Relaxed structures: MgSn3Cd2O6

Hydrostatic pressure was applied to MgSn3Cd2O6. The atoms and the lattice relaxed at each pressure.

MgSn3Cd2O6 (P4mm), unstable to distortion according to a learned potential, relaxed in PBE+D3(BJ) (VASP):
{"group": "P4mm", "cell": {"a": 3.997, "c": 12.237}, "sites": [["Cd", "1a", 0, 0, 0.0832], ["Cd", "1b", 0.5, 0.5, 0.5588], ["Mg", "1a", 0, 0, 0.4099], ["O", "2c", 0, 0.5, 0.0096], ["O", "2c", 0, 0.5, 0.3692], ["O", "2c", 0, 0.5, 0.6331], ["Sn", "1a", 0, 0, 0.7222], ["Sn", "1b", 0.5, 0.5, 0.2783], ["Sn", "1b", 0.5, 0.5, 0.9239]]}

MgSn3Cd2O6 (P4mm), at 1.5 GPa, relaxed in PBE+D3(BJ) (VASP):
{"group": "P4mm", "cell": {"a": 3.977, "c": 11.831}, "sites": [["Cd", "1a", 0, 0, 0.0883], ["Cd", "1b", 0.5, 0.5, 0.5555], ["Mg", "1a", 0, 0, 0.4112], ["O", "2c", 0, 0.5, 0.0113], ["O", "2c", 0, 0.5, 0.3674], ["O", "2c", 0, 0.5, 0.6335], ["Sn", "1a", 0, 0, 0.7258], ["Sn", "1b", 0.5, 0.5, 0.2725], ["Sn", "1b", 0.5, 0.5, 0.9224]]}

MgSn3Cd2O6 (P4mm), at 3 GPa, relaxed in PBE+D3(BJ) (VASP):
{"group": "P4mm", "cell": {"a": 3.958, "c": 11.562}, "sites": [["Cd", "1a", 0, 0, 0.0913], ["Cd", "1b", 0.5, 0.5, 0.553], ["Mg", "1a", 0, 0, 0.4138], ["O", "2c", 0, 0.5, 0.0116], ["O", "2c", 0, 0.5, 0.3667], ["O", "2c", 0, 0.5, 0.6337], ["Sn", "1a", 0, 0, 0.7285], ["Sn", "1b", 0.5, 0.5, 0.2689], ["Sn", "1b", 0.5, 0.5, 0.9206]]}

MgSn3Cd2O6 (P4mm), at 4.5 GPa, relaxed in PBE+D3(BJ) (VASP):
{"group": "P4mm", "cell": {"a": 3.945, "c": 11.329}, "sites": [["Cd", "1a", 0, 0, 0.0944], ["Cd", "1b", 0.5, 0.5, 0.551], ["Mg", "1a", 0, 0, 0.4146], ["O", "2c", 0, 0.5, 0.0126], ["O", "2c", 0, 0.5, 0.3655], ["O", "2c", 0, 0.5, 0.634], ["Sn", "1a", 0, 0, 0.7308], ["Sn", "1b", 0.5, 0.5, 0.2653], ["Sn", "1b", 0.5, 0.5, 0.9196]]}
